Crystal record: InGaAl2Sb4 (I-42m)

This crystal was modelled from InAlSb2 (P-4m2; itself made from InSb by substitution) by replacing 50% of the In by Ga in an ordered pattern.

We optimised the atoms and lattice with plane-wave PBE in GPAW, keeping the symmetry. For comparison we relaxed it with the machine-learned potential PET-OMat-S and TPSS (VASP).

Computing times, on virtual CPUs of a shared server
Method | k-points | One run
PBE (GPAW) | 4×4×4 | 3 min on 2 CPUs
TPSS (VASP) | 4×4×4 | not given
r2SCANh (VASP) | 3×3×3 | not given
PET-OMat-S | n/a | under 1 s on 1 CPU
One run is the wall time to compute the 8-atom cell from scratch, at fixed geometry with those k-points, plus any analysis of its bands, orbitals and charges, which differs between methods.

The hardness isn't simulated, but is estimated as 0.151 times the shear modulus, by Teter's empirical rule. In tests on known covalent crystals, that was typically within 20% of the measured hardness, and at times 50% off. It leaves out the hardening of real samples by alloying, dopants and other defects.

The crystal is tetragonal (I-42m). Its primitive cell in extended XYZ format, in Å:
8
Lattice="-4.4651 -4.4651 0 -4.4651 4.4651 0 4.4651 0 -6.2905" pbc="T T T"
Al -2.233 2.233 -3.145
Al -2.233 -2.233 -3.145
Ga 0 0 0
In -4.465 0 0
Sb -4.465 2.329 -1.626
Sb -4.465 -2.329 -1.626
Sb 2.329 0 -4.665
Sb -2.329 0 -4.665

Band gap (eV): PBE gives 0.43, TPSS gives 0.63
Formation energy (eV/atom): PBE gives −0.160, PET-OMat-S gives −0.129, TPSS gives −0.110
Volume per atom (Å³): PBE gives 31.35, PET-OMat-S gives 31.62, TPSS gives 31.10
Bulk modulus (GPa): PBE gives 46, PET-OMat-S gives 45
Vickers hardness estimate (GPa): PBE gives 4.0, PET-OMat-S gives 3.8
Harmonic-mean electron mass (m_e): PBE gives 0.031

In PBE the gap is direct in this ordered cell; the valence edge is mainly Sb p.

At 0 K, PBE finds no imaginary vibration at the zone centre.